Trigonal Ca2Rh3Co from first principles

Ca2Rh3Co was derived from Ca2Rh3Ni (R-3m) by replacing Ni by Co.

Structure relaxed by r2SCAN in our DFT code. Also run on that structure: MGGAC (VASP). Relaxed separately: PBEsol (our DFT code) and the machine-learned potential PET-OMat-S.

Computing times, on virtual CPUs of a shared Intel Xeon server
Method | k-points | One run
r2SCAN (our DFT code) | 9×9×9 | 98 s on 2 CPUs
PBEsol (our DFT code) | 9×9×9 | 2.1 min on 1 CPU
MGGAC (VASP) | 9×9×9 | not given
r2SCAN+rVV10 (our DFT code) | 9×9×9 | 1.7 min on 4 CPUs
PET-OMat-S | n/a | under 1 s on 1 CPU
One run is the wall time to compute the 6-atom cell from scratch, at fixed geometry with those k-points, plus any analysis of its bands, orbitals and charges, which differs between methods.

r2SCAN tends to overstate a metal's moments. MGGAC is a meta-GGA whose exchange comes from a model hole and depends on the kinetic energy density alone. The density of states is a broadened average over interpolated bands, and can be 20% or more from the value at the Fermi level itself. Bulk Ca2Rh3Co was computed with parallel spins. At its relaxed geometry under PBEsol, the lower of two antiparallel starts ends about 30 meV per magnetic atom higher, and no other order was tried. That test may not hold for r2SCAN, which finds much larger moments.

The crystal is trigonal (R-3m). Its primitive cell in POSCAR format:
Ca2Rh3Co
1.0
1.5507 4.1246 -2.6859
-3.1014 4.1246 0
1.5507 4.1246 2.6859
Ca Co Rh
2 1 3
Direct
0.3744 0.3744 0.3744
0.6256 0.6256 0.6256
0 0 0
0 0 0.5
0.5 0 0
0 0.5 0

Property | r2SCAN | PBEsol | PET-OMat-S | MGGAC
Formation energy (eV/atom) | −0.336 | −0.271 | −0.296 | n/a
Spin moment per atom (μB) | 0.36 | 0.26 | n/a | 0.35
Volume per atom (Å³) | 17.18 | 16.59 | 17.39 | n/a
Bulk modulus (GPa) | n/a | 130 | 107 | n/a
Density of states at E_F (states/eV per atom) | 0.83 | 1.05 | n/a | 0.72
Shear modulus (GPa) | n/a | 50 | 44 | n/a
Debye temperature from elasticity (K) | n/a | 340 | 320 | n/a
Highest phonon at Γ (cm⁻¹) | 258 | 271 | 245 | n/a

It has no band gap in r2SCAN, and the states at the Fermi level are mainly Rh d and Co d.

At 0 K, r2SCAN finds no imaginary vibration at the zone centre.